Relaxed structures: CsZnBr3

Films of CsZnBr3 with (001) faces were cut to different thicknesses. Each has the bulk's composition, and bare surfaces. Indices refer to the conventional cell of the ordered crystal (C2/m). The in-plane lattice was held at the bulk's, and all atoms relaxed.

CsZnBr3 (C2/m), relaxed in PBEsol (GPAW):
{"group": "C2/m", "cell": {"a": 12.007, "b": 10.062, "c": 5.796, "beta": 91.08}, "sites": [["Br", "4i", 0.1067, 0.5, 0.7775], ["Br", "8j", 0.1201, 0.2091, 0.2381], ["Cs", "4i", 0.1812, 0, 0.7416], ["Zn", "4g", 0, 0.337, 0]]}

CsZnBr3 (C2/m), relaxed in r2SCAN (VASP):
{"group": "C2/m", "cell": {"a": 12.162, "b": 10.195, "c": 5.855, "beta": 90.49}, "sites": [["Br", "4i", 0.1066, 0.5, 0.7785], ["Br", "8j", 0.1175, 0.211, 0.2366], ["Cs", "4i", 0.181, 0, 0.7365], ["Zn", "4g", 0, 0.3375, 0]]}

CsZnBr3 (C2/m), relaxed in LDA (SIESTA) (doubtful: it relaxed to a cell whose proportions differ from the given one's by over 8%):
{"group": "C2/m", "cell": {"a": 11.254, "b": 9.954, "c": 5.566, "beta": 90.39}, "sites": [["Br", "4i", 0.1096, 0.5, 0.7581], ["Br", "8j", 0.1257, 0.2089, 0.2519], ["Cs", "4i", 0.1759, 0, 0.7518], ["Zn", "4g", 0, 0.3367, 0]]}

The (001) surface of CsZnBr3 (C2/m), 5.8 Å film, relaxed in HSE06 (VASP):
10
Lattice="8.1973 -0.1472 0 -1.5932 8.0423 0 0 0 16.0014" pbc="T T F"
Br 0.296 2.69 6.548
Br 4.009 7.129 6.548
Br 4.243 3.161 6.681
Cs 0.151 6.583 6.758
Zn 2.168 2.76 8.001
Zn 4.271 5.274 8.001
Cs 6.287 1.451 9.243
Br 2.196 4.873 9.32
Br 2.43 0.905 9.453
Br 6.143 5.344 9.453

The (001) surface of CsZnBr3 (C2/m), 5.8 Å film, relaxed in PBEsol (GPAW):
10
Lattice="7.8324 0.0074 0 -1.3766 7.7105 0 0 0 16.0014" pbc="T T F"
Br 0.297 2.543 6.51
Br 4.005 6.976 6.51
Br 4.203 3.043 6.737
Cs 0.138 6.444 6.698
Zn 2.118 2.691 8.001
Zn 4.181 5.157 8.001
Cs 6.162 1.405 9.303
Br 2.097 4.805 9.265
Br 2.295 0.872 9.492
Br 6.003 5.305 9.492

The (001) surface of CsZnBr3 (C2/m), 5.8 Å film, relaxed in r2SCAN (VASP):
10
Lattice="7.9351 0.0073 0 -1.3948 7.8116 0 0 0 16.0014" pbc="T T F"
Br 0.321 2.584 6.507
Br 4.053 7.046 6.507
Cs 0.136 6.531 6.645
Br 4.247 3.093 6.735
Zn 2.148 2.728 8.001
Zn 4.234 5.223 8.001
Br 2.135 4.859 9.266
Cs 6.246 1.42 9.357
Br 2.329 0.905 9.495
Br 6.061 5.367 9.495

The (001) surface of CsZnBr3 (C2/m), 5.8 Å film, relaxed in LDA (SIESTA):
10
Lattice="7.5109 0.2057 0 -1.1246 7.4291 0 0 0 16.0014" pbc="T T F"
Br 0.242 2.49 6.544
Br 3.979 6.957 6.544
Br 4.127 3.036 6.697
Cs 0.283 6.252 6.681
Zn 2.091 2.648 8.001
Zn 4.149 5.109 8.001
Cs 5.957 1.505 9.321
Br 2.113 4.721 9.305
Br 2.262 0.8 9.457
Br 5.998 5.267 9.457

The (001) surface of CsZnBr3 (C2/m), 11.6 Å film, relaxed in HSE06 (VASP):
20
Lattice="8.1973 -0.1472 0 -1.5932 8.0423 0 0 0 21.7932" pbc="T T F"
Br 0.303 2.642 6.508
Br 4.057 7.13 6.508
Cs 0.212 6.532 6.59
Br 4.282 3.128 6.666
Zn 2.182 2.719 7.936
Zn 4.313 5.267 7.936
Br 2.233 4.842 9.242
Br 2.47 0.804 9.329
Br 6.25 5.321 9.329
Cs 6.307 1.434 9.381
Cs 0.048 6.669 12.412
Br 0.106 2.782 12.464
Br 3.885 7.3 12.464
Br 4.123 3.261 12.551
Zn 2.042 2.836 13.857
Zn 4.173 5.384 13.857
Br 2.073 4.975 15.127
Cs 6.143 1.571 15.203
Br 2.299 0.973 15.285
Br 6.053 5.461 15.285

The (001) surface of CsZnBr3 (C2/m), 11.6 Å film, relaxed in PBEsol (GPAW):
20
Lattice="7.8324 0.0074 0 -1.3766 7.7105 0 0 0 21.7932" pbc="T T F"
Br 0.303 2.499 6.538
Br 4.05 6.978 6.538
Cs 0.197 6.394 6.634
Br 4.217 3.032 6.733
Zn 2.139 2.654 7.997
Zn 4.222 5.143 7.997
Br 2.156 4.756 9.279
Br 2.394 0.776 9.42
Cs 6.128 1.433 9.427
Br 6.115 5.224 9.42
Br 0.107 2.69 12.373
Cs 0.094 6.48 12.366
Br 3.828 7.137 12.373
Br 4.066 3.158 12.514
Zn 2 2.77 13.797
Zn 4.083 5.26 13.797
Br 2.005 4.882 15.061
Cs 6.025 1.519 15.159
Br 2.172 0.936 15.255
Br 5.918 5.414 15.255

The (001) surface of CsZnBr3 (C2/m), 11.6 Å film, relaxed in r2SCAN (VASP):
20
Lattice="7.9351 0.0073 0 -1.3948 7.8116 0 0 0 21.7932" pbc="T T F"
Br 0.306 2.562 6.473
Cs 0.168 6.504 6.52
Br 4.072 7.065 6.473
Br 4.243 3.095 6.67
Zn 2.15 2.708 7.932
Zn 4.255 5.224 7.932
Br 2.175 4.826 9.222
Br 2.392 0.828 9.367
Cs 6.191 1.467 9.438
Br 6.148 5.318 9.367
Br 0.156 2.699 12.426
Cs 0.113 6.551 12.355
Br 3.912 7.189 12.426
Br 4.128 3.192 12.571
Zn 2.048 2.793 13.861
Zn 4.153 5.309 13.861
Br 2.06 4.922 15.123
Br 2.231 0.952 15.32
Cs 6.135 1.513 15.274
Br 5.997 5.455 15.32

The (001) surface of CsZnBr3 (C2/m), 11.6 Å film, relaxed in LDA (SIESTA):
20
Lattice="7.5109 0.2057 0 -1.1246 7.4291 0 0 0 21.7932" pbc="T T F"
Br 0.212 2.502 6.674
Br 3.961 6.984 6.674
Br 4.073 3.081 6.829
Cs 0.286 6.249 6.777
Zn 2.045 2.669 8.138
Zn 4.121 5.151 8.138
Br 2.323 0.776 9.53
Cs 5.912 1.543 9.473
Br 2.119 4.716 9.481
Br 6.033 5.211 9.53
Br 0.134 2.607 12.263
Br 4.048 3.102 12.312
Cs 0.255 6.275 12.32
Br 3.844 7.042 12.263
Zn 2.046 2.667 13.655
Zn 4.122 5.149 13.655
Cs 5.881 1.569 15.017
Br 2.094 4.737 14.965
Br 2.206 0.835 15.12
Br 5.955 5.316 15.12

The (001) surface of CsZnBr3 (C2/m), 17.4 Å film, relaxed in HSE06 (VASP):
30
Lattice="8.1973 -0.1472 0 -1.5932 8.0423 0 0 0 27.585" pbc="T T F"
Br 0.308 2.61 6.489
Br 4.09 7.13 6.489
Cs 0.151 6.583 6.566
Br 4.285 3.126 6.651
Zn 2.185 2.72 7.917
Zn 4.313 5.264 7.917
Br 2.216 4.856 9.2
Br 2.48 0.812 9.32
Br 6.243 5.311 9.32
Cs 6.312 1.43 9.393
Cs 0.121 6.608 12.278
Br 0.11 2.75 12.436
Br 3.916 7.301 12.436
Br 4.144 3.243 12.508
Zn 2.061 2.8 13.793
Zn 4.212 5.372 13.793
Br 2.356 0.871 15.149
Br 2.128 4.93 15.077
Br 6.163 5.422 15.149
Cs 6.151 1.564 15.307
Cs -0.039 6.742 18.192
Br 0.03 2.862 18.265
Br 3.792 7.36 18.265
Br 4.056 3.317 18.385
Zn 1.959 2.908 19.668
Zn 4.088 5.453 19.668
Br 1.988 5.047 20.934
Cs 6.121 1.589 21.019
Br 2.183 1.042 21.096
Br 5.964 5.562 21.096

The (001) surface of CsZnBr3 (C2/m), 17.4 Å film, relaxed in PBEsol (GPAW):
30
Lattice="7.8324 0.0074 0 -1.3766 7.7105 0 0 0 27.585" pbc="T T F"
Br 0.31 2.489 6.522
Br 4.061 6.973 6.522
Cs 0.202 6.39 6.614
Br 4.229 3.021 6.715
Zn 2.149 2.645 7.974
Zn 4.232 5.135 7.974
Br 2.164 4.749 9.255
Br 2.406 0.77 9.401
Cs 6.141 1.422 9.432
Br 6.123 5.214 9.401
Cs 0.166 6.42 12.311
Br 0.113 2.647 12.404
Br 3.871 7.139 12.404
Br 4.072 3.152 12.501
Zn 2.02 2.732 13.793
Zn 4.124 5.247 13.793
Br 2.071 4.826 15.084
Br 2.273 0.84 15.181
Br 6.031 5.332 15.181
Cs 5.978 1.558 15.274
Br 0.021 2.765 18.184
Cs 0.003 6.556 18.153
Br 3.738 7.209 18.184
Br 3.98 3.23 18.33
Zn 1.911 2.844 19.611
Zn 3.994 5.334 19.611
Br 1.915 4.958 20.87
Cs 5.942 1.589 20.971
Br 2.083 1.006 21.063
Br 5.834 5.49 21.063

The (001) surface of CsZnBr3 (C2/m), 17.4 Å film, relaxed in r2SCAN (VASP):
30
Lattice="7.9351 0.0073 0 -1.3948 7.8116 0 0 0 27.585" pbc="T T F"
Br 0.328 2.558 6.492
Cs 0.183 6.492 6.524
Br 4.08 7.044 6.492
Br 4.254 3.087 6.69
Zn 2.166 2.705 7.962
Zn 4.26 5.209 7.962
Br 2.181 4.821 9.247
Br 2.417 0.811 9.371
Cs 6.21 1.45 9.429
Br 6.169 5.297 9.371
Cs 0.158 6.512 12.282
Br 0.143 2.685 12.396
Br 3.923 7.204 12.396
Br 4.119 3.2 12.499
Zn 2.05 2.772 13.793
Zn 4.174 5.311 13.793
Br 2.106 4.884 15.086
Br 2.301 0.879 15.189
Br 6.081 5.398 15.189
Cs 6.066 1.571 15.303
Br 0.055 2.786 18.214
Cs 0.014 6.633 18.156
Br 3.807 7.272 18.214
Br 4.043 3.263 18.338
Zn 1.964 2.874 19.623
Zn 4.058 5.378 19.623
Br 1.971 4.997 20.895
Br 2.144 1.039 21.093
Cs 6.041 1.592 21.061
Br 5.896 5.525 21.093

The (001) surface of CsZnBr3 (C2/m), 17.4 Å film, relaxed in LDA (SIESTA):
30
Lattice="7.5109 0.2057 0 -1.1246 7.4291 0 0 0 27.585" pbc="T T F"
Br 0.207 2.505 6.8
Br 3.957 6.988 6.8
Br 4.065 3.088 6.95
Cs 0.275 6.258 6.897
Zn 2.039 2.676 8.265
Zn 4.113 5.155 8.265
Cs 5.9 1.553 9.597
Br 2.107 4.726 9.601
Br 2.321 0.782 9.652
Br 6.027 5.213 9.652
Br 0.117 2.622 12.385
Br 4.005 3.138 12.447
Cs 0.249 6.28 12.431
Br 3.826 7.056 12.385
Zn 2.007 2.697 13.793
Zn 4.087 5.183 13.793
Br 2.089 4.741 15.138
Br 2.268 0.824 15.2
Cs 5.844 1.6 15.154
Br 5.976 5.257 15.2
Br 0.067 2.667 17.933
Br 3.773 7.098 17.933
Br 3.986 3.154 17.984
Cs 0.194 6.326 17.988
Zn 1.981 2.725 19.32
Zn 4.055 5.203 19.32
Br 2.029 4.791 20.635
Cs 5.819 1.621 20.688
Br 2.137 0.891 20.785
Br 5.887 5.374 20.785
